Relaxed structures from a DFT study of interstitial H in MoS2 (R3m)

They can include metastable forms and reference structures, such as a clean host or a free molecule. Learned potentials proposed many of the starting structures, and made any amorphous part.

A periodic cell (HMo16S32, charge +1), relaxed in r2SCAN+rVV10:
49
Lattice="6.3508 -3.6667 -6.1949 0 7.3333 -6.1949 6.3508 3.6667 6.1949" pbc="T T T"
H 6.422 3.609 -9.025
S 6.363 3.644 -7.646
Mo 6.354 1.766 -6.199
Mo 4.723 4.591 -6.208
Mo 7.984 4.59 -6.197
Mo 3.176 7.324 -6.191
Mo 6.352 7.314 -6.193
Mo 9.527 7.323 -6.191
S 6.349 3.65 -4.682
S 6.351 -1.848 -4.635
S 4.761 0.892 -4.633
S 7.942 0.89 -4.63
S 3.173 3.654 -4.636
S 9.536 3.652 -4.629
S 1.59 6.399 -4.636
S 4.76 6.403 -4.637
S 7.944 6.407 -4.633
S 11.112 6.398 -4.637
S 4.753 -0.909 -1.561
S 7.951 -0.914 -1.557
S 9.523 1.819 -1.55
S 1.604 4.545 -1.554
S 11.102 4.545 -1.555
S 3.2 7.313 -1.554
S 6.351 7.312 -1.551
S 9.501 7.314 -1.559
S 3.18 1.82 -1.55
S 6.352 1.822 -1.547
S 4.766 4.566 -1.544
S 7.937 4.565 -1.546
S 4.768 10.067 -1.549
S 7.934 10.068 -1.549
Mo 1.595 2.728 0.007
Mo 4.764 2.733 0.011
Mo 7.94 2.733 0.01
Mo 11.109 2.728 0.006
Mo 3.175 5.483 0.008
Mo 6.352 5.485 0.01
Mo 9.529 5.484 0.004
Mo 4.772 8.229 0.006
Mo 7.932 8.229 0.004
Mo 6.35 10.984 0.002
S 3.179 1.815 1.566
S 6.353 1.812 1.562
S 9.525 1.816 1.565
S 4.764 4.567 1.565
S 7.943 4.569 1.563
S 6.353 7.315 1.566
S 6.352 5.48 4.647

A periodic cell (HMo16S32, charge -1), relaxed in r2SCAN+rVV10:
49
Lattice="6.3508 -3.6667 -6.1949 0 7.3333 -6.1949 6.3508 3.6667 6.1949" pbc="T T T"
H 8.394 4.824 -9.788
S 6.357 -1.832 -7.734
S 4.768 0.917 -7.743
S 7.935 0.908 -7.733
S 3.175 3.673 -7.747
S 6.353 3.668 -7.731
S 9.522 3.658 -7.731
S 4.752 6.422 -7.728
S 7.932 6.409 -7.736
S 11.107 6.412 -7.742
Mo 6.351 1.827 -6.181
Mo 4.757 4.583 -6.182
Mo 7.942 4.582 -6.178
Mo 11.116 4.579 -6.186
Mo 3.147 7.342 -6.155
Mo 9.521 7.327 -6.186
Mo 12.693 7.324 -6.187
Mo 7.939 -0.938 -6.149
S 6.324 -1.845 -4.63
S 4.751 0.91 -4.637
S 7.94 0.921 -4.624
S 3.166 3.662 -4.634
S 6.349 3.665 -4.627
S 9.532 3.653 -4.629
S 1.564 6.403 -4.623
S 4.768 6.417 -4.634
S 7.932 6.424 -4.626
S 11.106 6.41 -4.631
S 6.374 1.815 -1.589
S 9.53 1.822 -1.56
S 4.759 4.607 -1.586
S 7.94 4.585 -1.567
S 6.346 7.34 -1.561
S 1.586 -0.911 -1.547
S 3.15 1.823 -1.539
Mo 4.788 2.753 -0.106
Mo 6.356 0.007 0.003
Mo 7.938 2.742 -0.019
Mo 11.098 2.742 -0.003
Mo 3.18 5.488 0.006
Mo 6.347 5.5 -0.016
Mo 9.523 5.499 -0.004
Mo 7.93 8.242 -0.001
S 6.319 1.848 1.535
S 4.763 4.533 1.527
S 7.93 4.575 1.535
S 9.505 1.829 1.56
S 6.349 7.319 1.558
S 3.019 1.741 1.746

A periodic cell (HMo16S32, atomic moments summing to 0.8 μB), relaxed in r2SCAN+rVV10:
49
Lattice="6.3508 -3.6667 -6.1949 0 7.3333 -6.1949 6.3508 3.6667 6.1949" pbc="T T T"
H 8.602 4.947 -9.733
S 7.927 0.907 -7.734
S 6.343 3.661 -7.735
S 9.514 3.654 -7.729
S 4.747 6.411 -7.735
S 7.922 6.411 -7.73
S 11.099 6.407 -7.747
Mo 7.916 -0.928 -6.171
Mo 6.341 1.824 -6.184
Mo 9.517 1.819 -6.183
Mo 4.752 4.575 -6.184
Mo 7.929 4.576 -6.179
Mo 11.107 4.576 -6.188
Mo 3.154 7.316 -6.173
Mo 6.336 7.328 -6.185
Mo 9.518 7.327 -6.188
Mo 12.688 7.322 -6.197
S 6.32 -1.847 -4.638
S 4.746 0.907 -4.637
S 7.927 0.916 -4.627
S 3.162 3.654 -4.635
S 6.34 3.659 -4.628
S 9.522 3.656 -4.63
S 1.562 6.393 -4.637
S 4.757 6.406 -4.629
S 7.928 6.416 -4.63
S 11.103 6.409 -4.635
S 6.358 1.819 -1.576
S 9.523 1.822 -1.558
S 4.754 4.597 -1.575
S 7.933 4.58 -1.561
S 11.109 4.579 -1.552
S 6.34 7.335 -1.559
S 9.52 7.33 -1.553
S 7.931 10.078 -1.553
S 3.16 1.826 -1.526
S 12.695 1.83 -1.55
Mo 4.791 2.762 -0.059
Mo 7.936 2.74 -0.011
Mo 11.098 2.742 -0.002
Mo 6.343 5.498 -0.01
Mo 9.518 5.493 -0.002
Mo 7.928 8.237 -0.001
S 6.338 1.836 1.545
S 4.763 4.566 1.543
S 7.928 4.574 1.544
S 9.51 1.828 1.556
S 6.343 7.322 1.556
S 3.077 1.775 1.657

A periodic cell (HMo16S32, charge +1), relaxed in r2SCAN+rVV10:
49
Lattice="6.3508 -3.6667 -6.1949 0 7.3333 -6.1949 6.3508 3.6667 6.1949" pbc="T T T"
S 6.369 3.667 -7.77
Mo 7.924 -0.931 -6.2
Mo 6.354 1.808 -6.199
Mo 9.512 1.824 -6.201
H 4.751 2.731 -6.18
Mo 4.751 4.587 -6.203
Mo 7.94 4.578 -6.201
Mo 3.161 7.318 -6.203
Mo 6.34 7.318 -6.202
Mo 9.515 7.318 -6.203
S 6.339 -1.855 -4.644
S 4.748 0.864 -4.63
S 7.931 0.896 -4.635
S 3.13 3.67 -4.631
S 6.369 3.67 -4.629
S 9.521 3.656 -4.643
S 1.571 6.407 -4.646
S 4.75 6.408 -4.644
S 7.93 6.408 -4.645
S 11.102 6.402 -4.645
S 4.751 -0.926 -1.566
S 7.931 -0.927 -1.564
S 3.162 1.821 -1.56
S 6.339 1.82 -1.56
S 9.513 1.814 -1.563
S 11.103 4.537 -1.576
S 1.579 4.567 -1.564
S 4.75 4.572 -1.56
S 7.923 4.566 -1.568
S 3.168 7.322 -1.564
S 6.332 7.323 -1.566
S 9.485 7.335 -1.577
S 4.75 10.069 -1.564
Mo 4.751 2.738 -0.007
Mo 7.929 2.737 -0.007
Mo 11.101 2.718 -0.007
Mo 6.342 5.491 -0.009
Mo 9.498 5.477 -0.008
Mo 4.751 8.238 -0.008
Mo 7.912 8.245 -0.009
Mo 6.337 10.985 -0.008
S 3.163 1.819 1.547
S 6.339 1.82 1.547
S 4.752 4.572 1.546
S 6.333 7.323 1.55
S 9.511 1.812 1.551
S 7.921 4.567 1.554
S 7.921 2.741 4.63
S 6.34 5.481 4.631

A periodic cell (HMo16S32, atomic moments summing to 0.8 μB), relaxed in r2SCAN+rVV10:
49
Lattice="6.3508 -3.6667 -6.1949 0 7.3333 -6.1949 6.3508 3.6667 6.1949" pbc="T T T"
S 3.198 3.744 -7.842
S 6.382 3.654 -7.758
S 4.779 0.906 -7.741
Mo 4.798 -0.926 -6.189
Mo 6.373 1.825 -6.2
Mo 1.606 4.586 -6.221
Mo 4.79 4.587 -6.219
Mo 7.962 4.576 -6.201
Mo 0.023 7.328 -6.199
Mo 3.198 7.33 -6.197
Mo 6.374 7.328 -6.196
Mo 9.549 7.322 -6.197
Mo 3.199 1.779 -6.142
S 3.197 3.66 -4.672
S 6.368 3.661 -4.652
S 6.385 -1.846 -4.635
S 4.802 0.899 -4.619
S 7.963 0.912 -4.642
S 9.549 3.661 -4.645
S 1.61 6.403 -4.647
S 4.784 6.404 -4.645
S 7.958 6.406 -4.642
S 11.141 6.406 -4.644
H 9.552 8.302 -2.761
S 1.605 -0.905 -1.562
S 4.791 -0.905 -1.56
S 7.962 -0.92 -1.558
S 0.024 1.832 -1.554
S 3.198 1.83 -1.557
S 6.372 1.831 -1.551
S 1.61 4.574 -1.557
S 4.784 4.573 -1.557
S 3.196 7.326 -1.56
S 6.362 7.32 -1.565
S 9.548 1.83 -1.546
S 7.967 4.571 -1.546
Mo 1.615 2.742 0.001
Mo 4.782 2.742 0.002
Mo 7.95 2.74 0.007
Mo 3.198 5.492 -0.004
Mo 6.374 5.491 -0.006
Mo 4.785 8.242 -0.008
S 9.55 1.827 1.542
S 6.378 7.328 1.541
S 3.197 1.826 1.558
S 6.363 1.822 1.562
S 4.784 4.58 1.553
S 7.944 4.567 1.576
S 4.782 2.747 4.635

A periodic cell (HMo16S32, atomic moments summing to 0.9 μB), relaxed in r2SCAN+rVV10:
49
Lattice="6.3508 -3.6667 -6.1949 0 7.3333 -6.1949 6.3508 3.6667 6.1949" pbc="T T T"
S 4.789 0.905 -7.756
S 3.198 3.654 -7.758
S 6.38 3.653 -7.76
S 4.787 6.391 -7.76
S 7.987 6.388 -7.789
Mo 4.789 -0.93 -6.204
Mo 3.203 1.823 -6.201
Mo 6.377 1.823 -6.204
Mo 1.61 4.573 -6.201
Mo 4.791 4.561 -6.205
Mo 7.968 4.574 -6.205
Mo 0.035 7.316 -6.202
Mo 3.125 7.315 -6.204
Mo 6.456 7.313 -6.206
Mo 9.545 7.317 -6.204
S 9.552 3.649 -4.65
S 11.14 6.402 -4.651
S 6.369 -1.846 -4.644
S 4.791 0.904 -4.647
S 7.961 0.908 -4.644
S 3.202 3.657 -4.647
S 6.38 3.657 -4.649
S 1.595 6.393 -4.619
S 4.791 6.392 -4.645
S 7.986 6.392 -4.622
S 0.019 1.819 -1.565
S 3.166 1.84 -1.581
S 6.412 1.841 -1.582
S 9.561 1.82 -1.567
S 1.608 4.573 -1.567
S 4.791 4.568 -1.566
S 7.97 4.574 -1.564
S 3.203 7.315 -1.563
S 6.378 7.315 -1.561
S 4.79 10.069 -1.558
S 7.944 10.055 -1.59
H 4.794 0.856 0.005
Mo 1.596 2.742 -0.007
Mo 4.789 2.746 -0.012
Mo 7.985 2.742 -0.007
Mo 3.204 5.481 -0.01
Mo 6.377 5.48 -0.009
Mo 4.791 8.233 -0.008
S 4.789 4.563 1.546
S 6.376 7.315 1.547
S 3.168 1.842 1.565
S 6.41 1.84 1.563
S 9.562 1.819 1.551
S 7.969 4.574 1.552

A periodic cell (HMo16S32, charge -1), relaxed in r2SCAN+rVV10:
49
Lattice="6.3508 -3.6667 -6.1949 0 7.3333 -6.1949 6.3508 3.6667 6.1949" pbc="T T T"
S 3.175 3.676 -7.752
S 4.771 0.926 -7.742
S 6.35 3.663 -7.745
Mo 7.928 -0.904 -6.199
Mo 3.176 1.839 -6.197
Mo 6.365 1.832 -6.183
Mo 1.586 4.594 -6.201
Mo 4.767 4.594 -6.201
Mo 7.96 4.593 -6.215
Mo 11.095 4.593 -6.214
Mo 9.527 1.797 -6.067
S 6.345 -1.831 -4.639
S 4.76 0.925 -4.639
S 7.909 0.894 -4.592
S 3.176 3.68 -4.647
S 6.355 3.676 -4.644
S 9.527 3.683 -4.629
S 1.589 6.428 -4.648
S 4.764 6.428 -4.649
S 7.939 6.417 -4.644
S 11.114 6.417 -4.643
H 3.178 8.578 -2.609
S 3.176 7.487 -1.708
S 4.767 -0.907 -1.566
S 7.945 -0.899 -1.558
S 11.107 -0.899 -1.557
S 6.358 1.849 -1.557
S 9.527 1.841 -1.559
S 12.695 1.849 -1.556
S 3.175 1.854 -1.564
S 1.627 4.622 -1.526
S 4.723 4.622 -1.527
S 7.93 4.593 -1.547
S 6.351 7.331 -1.549
Mo 0.002 0.009 -0.003
Mo 3.176 0.009 -0.015
Mo 6.351 0.009 -0.004
Mo 9.527 0.013 0.002
Mo 4.776 2.763 -0.006
Mo 7.948 2.755 0
Mo 11.107 2.755 0.001
Mo 6.338 5.499 0.011
S 3.177 1.853 1.505
S 6.359 1.836 1.555
S 9.527 1.842 1.562
S 4.793 4.56 1.603
S 7.943 4.592 1.555
S 6.348 7.343 1.551
S 7.934 2.76 4.629

A periodic cell (HMo32S64, charge +1), relaxed in r2SCAN+rVV10:
97
Lattice="-12.7017 0 0 -6.3508 -11 0 -6.3508 -3.6667 12.3898" pbc="T T T"
S -6.352 -9.161 1.547
S -11.111 -0.919 1.547
S -1.593 -0.92 1.546
S -15.875 -9.165 1.551
S -12.702 -9.167 1.551
S -9.529 -9.166 1.551
S -14.289 -6.417 1.551
S -11.114 -6.417 1.551
S -7.94 -6.416 1.55
S -4.762 -6.416 1.551
S -12.702 -3.67 1.551
S -9.526 -3.669 1.551
S -6.351 -3.667 1.551
S -3.176 -3.669 1.551
S -7.937 -0.916 1.551
S -4.765 -0.916 1.55
H -19.017 -11.021 3.369
S -15.855 -11.002 4.635
S -12.702 -11.003 4.637
S -9.548 -11.002 4.631
S -17.454 -8.233 4.634
S -14.285 -8.249 4.637
S -11.118 -8.248 4.636
S -7.948 -8.231 4.631
S -15.878 -5.5 4.637
S -12.701 -5.505 4.638
S -9.525 -5.5 4.636
S -6.35 -5.5 4.64
S -14.299 -2.769 4.634
S -11.101 -2.769 4.635
S -7.937 -2.751 4.64
S -4.764 -2.752 4.64
S -19.047 -11.004 4.743
Mo -17.42 -10.06 6.191
Mo -14.282 -10.084 6.193
Mo -11.12 -10.084 6.191
Mo -7.981 -10.059 6.185
Mo -19.052 -7.336 6.193
Mo -15.873 -7.329 6.193
Mo -12.701 -7.335 6.193
Mo -9.529 -7.329 6.191
Mo -17.463 -4.585 6.194
Mo -14.292 -4.59 6.193
Mo -11.11 -4.591 6.193
Mo -7.939 -4.585 6.194
Mo -12.7 -1.885 6.191
Mo -15.875 -1.833 6.193
Mo -9.526 -1.834 6.196
Mo -6.35 -1.833 6.194
S -19.054 -11 7.709
S -9.535 -10.998 7.75
S -11.115 -8.25 7.749
S -14.287 -8.25 7.75
S -7.945 -8.245 7.75
S -12.701 -5.503 7.75
S -6.35 -5.502 7.748
S -7.937 -2.752 7.749
S -4.762 -2.751 7.748
S -15.866 -10.999 7.754
S -12.7 -11.001 7.75
S -17.458 -8.242 7.753
S -15.877 -5.501 7.751
S -9.525 -5.502 7.751
S -14.293 -2.761 7.753
S -11.11 -2.762 7.754
S -22.227 -12.833 10.831
S -19.053 -12.832 10.831
S -15.879 -12.833 10.831
S -12.702 -12.832 10.832
S -20.639 -10.084 10.831
S -17.466 -10.084 10.831
S -14.29 -10.083 10.832
S -11.114 -10.083 10.832
S -19.053 -7.335 10.831
S -15.878 -7.334 10.832
S -12.702 -7.334 10.833
S -9.527 -7.334 10.832
S -17.464 -4.584 10.833
S -14.29 -4.583 10.832
S -11.115 -4.584 10.832
S -7.94 -4.584 10.832
Mo -20.64 -11.917 12.386
Mo -17.466 -11.917 12.386
Mo -14.293 -11.916 12.385
Mo -11.111 -11.916 12.386
Mo -19.053 -9.168 12.386
Mo -15.878 -9.167 12.385
Mo -12.702 -9.168 12.386
Mo -9.526 -9.167 12.386
Mo -17.466 -6.42 12.386
Mo -14.29 -6.417 12.386
Mo -11.114 -6.417 12.386
Mo -7.938 -6.42 12.386
Mo -15.875 -3.665 12.386
Mo -12.702 -3.666 12.385
Mo -9.529 -3.665 12.385
Mo -6.352 -3.666 12.381

A periodic cell (HMo32S64, charge -1), relaxed in r2SCAN+rVV10:
97
Lattice="-12.7017 0 0 -6.3508 -11 0 -6.3508 -3.6667 12.3898" pbc="T T T"
Mo -12.704 -10.998 0.006
Mo -9.525 -10.999 0.011
Mo -4.764 -8.252 -0.001
Mo -14.29 -8.25 0
Mo -11.113 -8.249 -0.001
Mo -7.938 -8.249 0
Mo -15.876 -5.503 0.007
Mo -12.699 -5.5 -0.001
Mo -6.349 -5.499 0.003
Mo -14.288 -2.748 0.011
Mo -11.114 -2.749 0.001
Mo -7.937 -2.749 0.003
Mo -4.761 -2.749 0.013
Mo -9.529 0.001 -0.001
Mo 0 0 0.001
S -15.878 -9.167 1.555
S -12.701 -9.162 1.557
S -9.526 -9.161 1.559
S -6.351 -9.166 1.556
S -14.285 -6.418 1.557
S -11.113 -6.416 1.553
S -7.94 -6.415 1.556
S -4.764 -6.421 1.556
S -12.697 -3.669 1.559
S -9.526 -3.668 1.556
S -6.353 -3.668 1.561
S -3.173 -3.67 1.566
S -11.114 -0.917 1.557
S -7.942 -0.914 1.556
S -4.765 -0.913 1.566
S -1.584 -0.914 1.563
S -19.052 -10.999 4.646
S -15.88 -10.999 4.636
S -12.702 -10.99 4.625
S -9.521 -10.993 4.634
S -17.465 -8.253 4.635
S -14.29 -8.25 4.633
S -11.107 -8.24 4.647
S -7.947 -8.241 4.649
S -15.869 -5.504 4.624
S -12.689 -5.498 4.647
S -9.546 -5.51 4.648
S -6.322 -5.512 4.59
S -14.281 -2.747 4.633
S -7.935 -2.719 4.591
S -4.755 -2.745 4.623
S -11.112 -2.76 4.65
Mo -7.913 -4.569 6.072
Mo -17.462 -10.081 6.193
Mo -14.29 -10.084 6.187
Mo -11.118 -10.089 6.183
Mo -7.942 -10.079 6.196
Mo -15.878 -7.333 6.186
Mo -12.71 -7.337 6.194
Mo -9.545 -7.319 6.233
Mo -6.347 -7.32 6.182
Mo -14.296 -4.583 6.183
Mo -11.111 -4.605 6.233
Mo -4.761 -4.587 6.167
Mo -12.701 -1.836 6.197
Mo -9.514 -1.837 6.183
Mo -6.353 -1.829 6.168
Mo -3.173 -1.831 6.182
S -19.052 -10.998 7.747
S -15.871 -11.007 7.742
S -12.708 -11.011 7.739
S -9.532 -11.002 7.744
S -14.297 -8.254 7.745
S -17.468 -8.24 7.741
S -15.89 -5.498 7.738
S -6.387 -5.476 7.71
S -14.295 -2.752 7.744
S -7.937 -2.794 7.71
S -4.769 -2.753 7.722
S -11.135 -8.269 7.752
S -7.926 -8.247 7.75
S -12.73 -5.508 7.752
S -11.107 -2.738 7.751
S -9.678 -5.587 7.942
H -10.659 -6.155 8.807
S -22.229 -12.833 10.834
S -19.053 -12.834 10.837
S -15.875 -12.837 10.838
S -12.703 -12.835 10.833
S -20.641 -10.082 10.837
S -17.464 -10.083 10.831
S -14.287 -10.082 10.835
S -11.113 -10.083 10.837
S -19.055 -7.33 10.838
S -15.875 -7.331 10.836
S -12.695 -7.329 10.84
S -17.467 -4.583 10.833
S -14.289 -4.582 10.838
S -11.117 -4.58 10.85
S -7.941 -4.584 10.842
S -9.525 -7.337 10.85
Mo -15.877 -9.167 12.388

A periodic cell (HMo32S64, atomic moments summing to 0.8 μB), relaxed in r2SCAN+rVV10:
97
Lattice="-12.7017 0 0 -6.3508 -11 0 -6.3508 -3.6667 12.3898" pbc="T T T"
Mo -12.708 -10.998 0.009
Mo -9.526 -10.998 0.011
Mo -4.765 -8.251 0.002
Mo -14.291 -8.25 0.004
Mo -11.115 -8.249 0.003
Mo -7.939 -8.249 0.003
Mo -15.879 -5.504 0.009
Mo -12.703 -5.5 0.003
Mo -9.527 -5.5 0.002
Mo -6.351 -5.5 0.006
Mo -14.288 -2.75 0.011
Mo -11.114 -2.75 0.003
Mo -4.767 -2.751 0.014
Mo -7.94 -2.749 0.006
Mo -9.529 0 0.002
Mo -0.001 0 0.001
S -15.879 -9.167 1.558
S -12.703 -9.164 1.56
S -9.526 -9.163 1.561
S -6.352 -9.168 1.557
S -14.288 -6.419 1.56
S -11.114 -6.416 1.557
S -7.941 -6.417 1.559
S -4.765 -6.421 1.56
S -12.699 -3.668 1.56
S -9.528 -3.668 1.559
S -6.355 -3.669 1.564
S -3.175 -3.669 1.565
S -11.116 -0.917 1.557
S -7.943 -0.916 1.56
S -4.765 -0.914 1.565
S -1.586 -0.915 1.562
S -19.052 -11.001 4.646
S -15.88 -11.001 4.642
S -12.702 -10.993 4.631
S -9.522 -10.998 4.638
S -17.466 -8.253 4.641
S -14.292 -8.252 4.635
S -11.11 -8.248 4.64
S -7.941 -8.249 4.648
S -15.871 -5.504 4.631
S -12.697 -5.499 4.64
S -6.329 -5.509 4.611
S -11.113 -2.754 4.65
S -14.285 -2.749 4.638
S -7.935 -2.727 4.611
S -4.758 -2.747 4.63
S -9.528 -5.501 4.664
Mo -7.9 -4.561 6.125
Mo -12.701 -12.826 6.179
Mo -17.464 -10.083 6.196
Mo -14.289 -10.083 6.191
Mo -11.118 -10.087 6.188
Mo -7.941 -10.083 6.198
Mo -15.877 -7.333 6.191
Mo -12.709 -7.337 6.19
Mo -9.536 -7.343 6.213
Mo -6.352 -7.332 6.194
Mo -17.459 -4.585 6.179
Mo -14.295 -4.585 6.188
Mo -11.128 -4.587 6.214
Mo -12.703 -1.836 6.198
Mo -9.526 -1.834 6.194
Mo -3.174 -1.833 6.189
S -15.874 -11.002 7.75
S -12.704 -11.006 7.745
S -9.531 -11.004 7.747
S -14.293 -8.252 7.748
S -11.129 -8.268 7.746
S -17.465 -8.247 7.749
S -15.884 -5.499 7.744
S -12.725 -5.505 7.747
S -6.356 -5.489 7.729
S -14.295 -2.753 7.747
S -7.931 -2.76 7.73
S -4.766 -2.752 7.735
S -19.053 -11.001 7.751
S -7.931 -8.254 7.755
S -11.114 -2.742 7.756
S -9.616 -5.553 7.853
H -10.469 -6.05 8.856
S -22.229 -12.834 10.839
S -19.054 -12.834 10.841
S -15.877 -12.835 10.841
S -12.703 -12.834 10.838
S -20.641 -10.084 10.841
S -17.465 -10.083 10.839
S -14.288 -10.083 10.839
S -11.114 -10.084 10.841
S -19.053 -7.332 10.841
S -15.876 -7.333 10.839
S -12.7 -7.332 10.844
S -17.466 -4.584 10.838
S -14.29 -4.583 10.841
S -7.942 -4.585 10.842
S -9.525 -7.339 10.855
S -11.118 -4.579 10.856

A periodic cell (HMo32S64, atomic moments summing to 0.8 μB), relaxed in r2SCAN+rVV10:
97
Lattice="-12.7017 0 0 -6.3508 -11 0 -6.3508 -3.6667 12.3898" pbc="T T T"
Mo -14.291 -8.253 -0.001
Mo -15.877 -5.503 -0.001
Mo -6.349 -5.502 -0.001
Mo -11.114 -2.754 0
Mo -7.938 -2.754 0
Mo -4.762 -2.754 0
Mo -1.589 -2.754 0
Mo -9.526 -0.004 -0.001
Mo -6.352 -0.003 -0.001
S -9.525 -9.162 1.529
S -15.877 -9.17 1.554
S -12.705 -9.169 1.554
S -6.347 -9.169 1.553
S -14.29 -6.42 1.554
S -11.116 -6.416 1.553
S -7.936 -6.416 1.553
S -4.762 -6.42 1.554
S -12.703 -3.67 1.555
S -9.526 -3.671 1.554
S -6.349 -3.67 1.556
S -3.175 -3.671 1.556
S -11.114 -0.921 1.554
S -7.939 -0.921 1.555
S -4.763 -0.919 1.554
S -1.587 -0.919 1.553
H -9.53 -10 3.461
S -9.525 -10.918 4.55
S -19.045 -11.005 4.636
S -15.877 -10.999 4.642
S -12.708 -11.006 4.635
S -17.464 -8.245 4.642
S -14.29 -8.245 4.641
S -11.12 -8.228 4.639
S -7.931 -8.229 4.641
S -12.704 -5.496 4.646
S -9.525 -5.494 4.644
S -6.348 -5.495 4.646
S -11.115 -2.75 4.644
S -7.937 -2.751 4.644
S -15.878 -5.499 4.652
S -14.299 -2.755 4.661
S -4.753 -2.755 4.66
Mo -17.467 -10.081 6.191
Mo -14.287 -10.081 6.191
Mo -11.117 -10.069 6.173
Mo -7.936 -10.07 6.174
Mo -15.877 -7.335 6.199
Mo -12.703 -7.329 6.198
Mo -9.526 -7.325 6.197
Mo -6.35 -7.328 6.199
Mo -17.469 -4.591 6.209
Mo -14.288 -4.591 6.208
Mo -11.115 -4.583 6.199
Mo -7.938 -4.583 6.199
Mo -12.705 -1.834 6.196
Mo -9.526 -1.833 6.195
Mo -6.348 -1.834 6.196
Mo -15.879 -1.877 6.262
S -19.057 -10.998 7.742
S -15.877 -10.997 7.745
S -12.696 -10.997 7.741
S -9.527 -10.998 7.726
S -11.113 -8.254 7.747
S -7.939 -8.255 7.747
S -11.114 -2.747 7.75
S -7.939 -2.747 7.75
S -17.466 -8.253 7.752
S -14.288 -8.252 7.752
S -15.877 -5.508 7.762
S -12.697 -5.504 7.758
S -9.527 -5.498 7.754
S -6.356 -5.504 7.759
S -14.272 -2.767 7.777
S -4.781 -2.767 7.778
S -22.227 -12.837 10.834
S -19.053 -12.836 10.834
S -15.877 -12.833 10.83
S -12.699 -12.836 10.833
S -20.641 -10.087 10.835
S -17.466 -10.085 10.832
S -14.286 -10.084 10.832
S -11.112 -10.087 10.835
S -19.053 -7.337 10.836
S -15.876 -7.337 10.835
S -12.7 -7.336 10.835
S -9.526 -7.337 10.835
S -17.463 -4.588 10.836
S -14.289 -4.588 10.837
S -11.114 -4.587 10.835
S -7.937 -4.588 10.834
Mo -23.814 -11.92 12.388
Mo -17.47 -11.915 12.384
Mo -14.285 -11.915 12.383
Mo -19.055 -9.169 12.388
Mo -15.877 -9.171 12.387
Mo -19.051 -3.67 12.388
Mo -9.526 -3.669 12.382

A periodic cell (HMo16S32, atomic moments summing to 0.8 μB), relaxed in r2SCAN+rVV10:
49
Lattice="6.3508 -3.6667 -6.1949 0 7.3333 -6.1949 6.3508 3.6667 6.1949" pbc="T T T"
S 4.779 0.949 -7.748
S 6.373 3.702 -7.748
Mo 4.779 -0.889 -6.199
Mo 3.189 1.863 -6.195
Mo 6.372 1.865 -6.197
Mo 1.608 4.613 -6.2
Mo 4.777 4.616 -6.196
Mo 7.97 4.603 -6.184
S 7.994 6.447 -4.653
S 6.371 -1.803 -4.646
S 4.781 0.946 -4.644
S 7.957 0.945 -4.64
S 3.192 3.7 -4.64
S 6.357 3.694 -4.64
S 9.557 3.687 -4.632
S 1.604 6.446 -4.639
S 4.76 6.445 -4.639
S 11.144 6.444 -4.645
H 8.499 6.412 -3.318
S 1.603 -0.888 -1.568
S 4.776 -0.876 -1.558
S 7.958 -0.89 -1.552
S 0.015 1.866 -1.56
S 3.186 1.865 -1.564
S 6.361 1.863 -1.556
S 9.54 1.867 -1.563
S 1.604 4.618 -1.561
S 4.776 4.617 -1.561
S 7.955 4.612 -1.557
S 9.527 7.35 -1.569
S 3.188 7.363 -1.563
S 6.367 7.362 -1.558
Mo 0.028 0.029 -0.009
Mo 3.177 0.03 -0.007
Mo 6.358 0.034 -0.012
Mo 9.555 0.033 -0.004
Mo 1.604 2.781 -0.006
Mo 4.77 2.785 -0.007
Mo 7.953 2.774 -0.001
Mo 3.193 5.529 -0.004
Mo 6.367 5.527 -0.003
Mo 4.777 8.278 -0.008
S 3.185 1.866 1.549
S 6.369 7.364 1.547
S 6.354 1.875 1.553
S 9.544 1.872 1.556
S 4.779 4.614 1.552
S 7.952 4.611 1.556
S 4.781 2.784 4.634

A periodic cell (HMo16S32, charge +1), relaxed in r2SCAN+rVV10:
49
Lattice="6.3508 -3.6667 -6.1949 0 7.3333 -6.1949 6.3508 3.6667 6.1949" pbc="T T T"
S 7.909 0.908 -7.753
S 6.316 3.677 -7.75
S 9.51 3.688 -7.645
Mo 7.918 -0.912 -6.193
Mo 6.338 1.844 -6.191
Mo 4.742 4.587 -6.192
Mo 7.88 4.62 -6.192
S 9.512 3.675 -4.678
S 6.336 -1.823 -4.632
S 4.751 0.928 -4.633
S 7.924 0.92 -4.636
S 3.161 3.674 -4.631
S 6.328 3.677 -4.631
S 1.571 6.423 -4.64
S 4.751 6.423 -4.639
S 7.919 6.435 -4.629
S 11.106 6.435 -4.629
H 3.165 7.405 -2.804
S 4.746 -0.906 -1.55
S 7.915 -0.885 -1.554
S 11.107 -0.885 -1.554
S 3.16 1.84 -1.551
S 6.34 1.845 -1.551
S 12.682 1.846 -1.55
S 4.762 4.575 -1.559
S 6.355 7.344 -1.556
S 9.512 7.34 -1.552
S 9.511 1.847 -1.545
S 7.927 4.592 -1.548
S 11.097 4.593 -1.547
Mo 3.161 0.009 -0.002
Mo 6.337 0.016 0.004
Mo 9.512 0.009 0.008
Mo 12.688 0.016 0.004
Mo 4.756 2.755 0.002
Mo 7.924 2.76 0.009
Mo 11.1 2.76 0.009
Mo 3.162 5.461 -0.008
Mo 6.336 5.51 0.003
Mo 9.512 5.511 0.007
Mo 4.793 8.286 0.002
Mo 7.932 8.253 0.003
S 3.161 1.845 1.556
S 6.337 1.844 1.563
S 9.512 1.843 1.563
S 4.75 4.587 1.558
S 7.922 4.595 1.562
S 6.345 7.343 1.563
S 7.926 2.761 4.644
